Relaxed structures: La3CuGeSe7

In La3CuGeSe7, one Se atom in 14 (site 1 of 3) was replaced by P, As or Sb. All runs used one cell of 24 atoms, in which the atoms and the lattice relaxed.

La3CuGeSe7 (P63), relaxed in PBEsol (VASP):
{"group": "P6_3", "cell": {"a": 10.632, "c": 6.083}, "sites": [["Cu", "2a", 0, 0, 0.1722], ["Ge", "2b", "1/3", "2/3", 0.0647], ["La", "6c", 0.1297, 0.3556, 0.6483], ["Se", "2b", "1/3", "2/3", 0.4486], ["Se", "6c", 0.0925, 0.2537, 0.1613], ["Se", "6c", 0.0981, 0.5795, 0.9102]]}

P substituting for Se (site 1 of 3) in La3CuGeSe7 (P63), 1 in 14, relaxed in PBEsol (VASP):
{"group": "P3", "cell": {"a": 10.562, "c": 6.085}, "sites": [["Cu", "1a", 0, 0, 0.1707], ["Cu", "1a", 0, 0, 0.6672], ["Ge", "1b", "1/3", "2/3", 0.0951], ["Ge", "1c", "2/3", "1/3", 0.5602], ["La", "3d", 0.139, 0.3649, 0.6449], ["La", "3d", 0.3577, 0.2244, 0.1431], ["P", "1b", "1/3", "2/3", 0.4609], ["Se", "1c", "2/3", "1/3", 0.945], ["Se", "3d", 0.0952, 0.2547, 0.1584], ["Se", "3d", 0.0979, 0.5785, 0.9177], ["Se", "3d", 0.255, 0.1585, 0.6569], ["Se", "3d", 0.5191, 0.0948, 0.4094]]}

As substituting for Se (site 1 of 3) in La3CuGeSe7 (P63), 1 in 14, relaxed in PBEsol (VASP):
{"group": "P3", "cell": {"a": 10.597, "c": 6.102}, "sites": [["As", "1b", "1/3", "2/3", 0.4625], ["Cu", "1a", 0, 0, 0.1711], ["Cu", "1a", 0, 0, 0.6678], ["Ge", "1b", "1/3", "2/3", 0.0814], ["Ge", "1c", "2/3", "1/3", 0.5598], ["La", "3d", 0.1326, 0.3594, 0.6493], ["La", "3d", 0.3571, 0.226, 0.1454], ["Se", "1c", "2/3", "1/3", 0.9441], ["Se", "3d", 0.0934, 0.2541, 0.1611], ["Se", "3d", 0.0979, 0.5805, 0.9115], ["Se", "3d", 0.2545, 0.1607, 0.659], ["Se", "3d", 0.5182, 0.0958, 0.4082]]}

Sb substituting for Se (site 1 of 3) in La3CuGeSe7 (P63), 1 in 14, spin-polarized, relaxed in PBEsol (VASP):
{"group": "P3", "cell": {"a": 10.708, "c": 6.131}, "sites": [["Cu", "1a", 0, 0, 0.3289], ["Cu", "1a", 0, 0, 0.8266], ["Ge", "1b", "1/3", "2/3", 0.9502], ["Ge", "1c", "2/3", "1/3", 0.4385], ["La", "3d", 0.1157, 0.7688, 0.3383], ["La", "3d", 0.355, 0.1224, 0.8478], ["Sb", "1b", "1/3", "2/3", 0.542], ["Se", "1c", "2/3", "1/3", 0.0558], ["Se", "3d", 0.0867, 0.8353, 0.8337], ["Se", "3d", 0.0991, 0.5129, 0.1047], ["Se", "3d", 0.2517, 0.0849, 0.3371], ["Se", "3d", 0.5149, 0.4143, 0.5943]]}
